Relaxed structures: TaPtS3Se

Sheets with different numbers of (100) layers were taken from layered TaPtS3Se, stacked as in the bulk. Indices refer to the conventional cell of the ordered crystal (Pm). Each sheet stands free in vacuum, and its atoms and in-plane lattice relaxed.

TaPtS3Se (Pm), relaxed in LDA (SIESTA):
{"group": "Pm", "cell": {"a": 5.662, "b": 3.416, "c": 5.847, "beta": 92.9}, "sites": [["Pt", "1b", 0.9894, 0.5, 0.4636], ["S", "1a", 0.7126, 0, 0.328], ["S", "1b", 0.2827, 0.5, 0.1583], ["S", "1b", 0.7736, 0.5, 0.8225], ["Se", "1a", 0.2487, 0, 0.6739], ["Ta", "1a", 0.9931, 0, 0.0537]]}

A sheet of TaPtS3Se (Pm), 1 layer, relaxed in PBE+D3(BJ) (GPAW):
6
Lattice="5.8971 0 0 0 3.4285 0 0 0 16.2277" pbc="T T F"
S 0.9 1.714 6.499
Se 3.892 0 6.688
Ta 0.303 0 8.151
Pt 2.759 1.714 8.163
S 4.893 1.714 9.394
S 1.996 0 9.768

A sheet of TaPtS3Se (Pm), 1 layer, relaxed in LDA (SIESTA):
6
Lattice="5.8101 0 0 0 3.3878 0 0 0 16.2277" pbc="T T F"
S 0.878 1.694 6.512
Se 3.841 0 6.669
Ta 0.31 0 8.153
Pt 2.701 1.694 8.176
S 4.826 1.694 9.382
S 1.968 0 9.772

A sheet of TaPtS3Se (Pm), 2 layers, relaxed in PBE+D3(BJ) (GPAW):
12
Lattice="5.9025 0 0 0 3.4363 0 0 0 21.9407" pbc="T T F"
S 0.88 1.718 6.466
Se 3.893 0 6.67
Ta 0.304 0 8.122
Pt 2.75 1.718 8.124
S 4.916 1.718 9.386
S 2.019 0 9.705
S 1.125 1.718 12.236
Se 4.157 0 12.453
Ta 0.57 0 13.887
Pt 3.025 1.718 13.913
S 5.17 1.718 15.135
S 2.262 0 15.508

A sheet of TaPtS3Se (Pm), 2 layers, relaxed in LDA (SIESTA):
12
Lattice="5.8287 0 0 0 3.4014 0 0 0 21.9407" pbc="T T F"
S 0.859 1.701 6.533
Se 3.837 0 6.706
Ta 0.293 0 8.171
Pt 2.683 1.701 8.188
S 4.836 1.701 9.42
S 1.97 0 9.764
S 1.117 1.701 12.196
Se 4.128 0 12.388
Ta 0.592 0 13.838
Pt 2.987 1.701 13.877
S 5.128 1.701 15.067
S 2.253 0 15.459
